Computed properties of Cs2Ca2Br5Cl (I4/mmm)

Cs2Ca2Br5Cl was modelled from CsPbBr3 (Pm-3m) by replacing Pb by Ca, then replacing 16.7% of the Br by Cl in an ordered pattern.

Method
Structure relaxed by PBE in the program VASP. Also run on that structure: r2SCAN (Quantum ESPRESSO). Relaxed separately: the machine-learned potential PET-OMat-S+D3(BJ).

Computing times, on virtual CPUs of a shared server
Method | k-points | One run
PBE (VASP) | 4×4×4 | not given
r2SCAN (Quantum ESPRESSO) | 4×4×4 | 6.4 min on 4 CPUs
PET-OMat-S+D3(BJ) | n/a | under 1 s on 1 CPU
One run is the wall time to compute the 10-atom cell from scratch, at fixed geometry with those k-points, plus any analysis of its bands, orbitals and charges, which differs between methods.

The formation energy's elemental references include the Br2 molecule.

Structure
{"space_group": "I4/mmm (No. 139)", "abc_angstrom": [8.178, 8.178, 11.198], "angles": [90, 90, 90], "sites": [["Cl", "2a", 0, 0, 0], ["Br", "2b", 0, 0, 0.5], ["Br", "8f", 0.25, 0.25, 0.25], ["Cs", "4c", 0, 0.5, 0], ["Ca", "4e", 0, 0, 0.2431]]}

Ca has 5 Br at 2.88 to 2.89 and 1 Cl at 2.72 Å.

Properties
Property | Method and value
Band gap (eV) | PBE gives 4.42, r2SCAN gives 4.99
Formation energy (eV/atom) | PBE gives −2.115, PET-OMat-S+D3(BJ) gives −2.320
Volume per atom (Å³) | PBE gives 37.44, PET-OMat-S+D3(BJ) gives 35.87
Bulk modulus (GPa) | PBE gives 20, PET-OMat-S+D3(BJ) gives 22
Harmonic-mean electron mass (m_e) | PBE gives 0.350
Long-wavelength refractive index | PBE gives 1.71
Shear modulus (GPa) | PBE gives 11, PET-OMat-S+D3(BJ) gives 13
Debye temperature from elasticity (K) | PBE gives 177, PET-OMat-S+D3(BJ) gives 187

In PBE the gap is direct in this ordered cell; the valence edge is mainly Br p; the conduction edge is mainly Br s and Cs s.

Stability
At 0 K, PBE finds a vibration that is very soft or unstable.